Relaxed structures: PtInF6

In PtInF6, a fraction x of the Pt atoms was replaced by Pd. Every composition used one cell of 16 atoms with 2 of these sites, and the atoms and the lattice relaxed.

PtInF6 (C2/m), relaxed in rev-vdW-DF2 (Quantum ESPRESSO):
{"group": "C2/m", "cell": {"a": 5.368, "b": 8.409, "c": 5.329, "beta": 104.42}, "sites": [["F", "4i", 0.2298, 0.5, 0.2476], ["F", "8j", 0.2222, 0.1545, 0.2401], ["In", "2d", 0, 0.5, 0.5], ["Pt", "2a", 0, 0, 0]]}

PdPtIn2F12 (C2/m), relaxed in rev-vdW-DF2 (Quantum ESPRESSO):
{"group": "C2/m", "cell": {"a": 10.725, "b": 8.32, "c": 5.298, "beta": 102.75}, "sites": [["F", "4i", 0.1182, 0.5, 0.8486], ["F", "4i", 0.1491, 0, 0.4231], ["F", "8j", 0.107, 0.3465, 0.3599], ["F", "8j", 0.1296, 0.159, 0.9252], ["In", "4i", 0.2469, 0.5, 0.2181], ["Pd", "2a", 0, 0, 0], ["Pt", "2d", 0, 0.5, 0.5]]}

PdInF6 (C2/m), relaxed in r2SCAN+D3(BJ) (VASP):
{"group": "C2/m", "cell": {"a": 5.271, "b": 8.173, "c": 5.209, "beta": 104.43}, "sites": [["F", "4i", 0.2292, 0.5, 0.2416], ["F", "8j", 0.2218, 0.1577, 0.2436], ["In", "2d", 0, 0.5, 0.5], ["Pd", "2a", 0, 0, 0]]}

PdInF6 (C2/m), relaxed in rev-vdW-DF2 (Quantum ESPRESSO):
{"group": "C2/m", "cell": {"a": 5.307, "b": 8.416, "c": 5.258, "beta": 104.61}, "sites": [["F", "4i", 0.2312, 0.5, 0.2447], ["F", "8j", 0.2235, 0.1547, 0.2412], ["In", "2d", 0, 0.5, 0.5], ["Pd", "2a", 0, 0, 0]]}
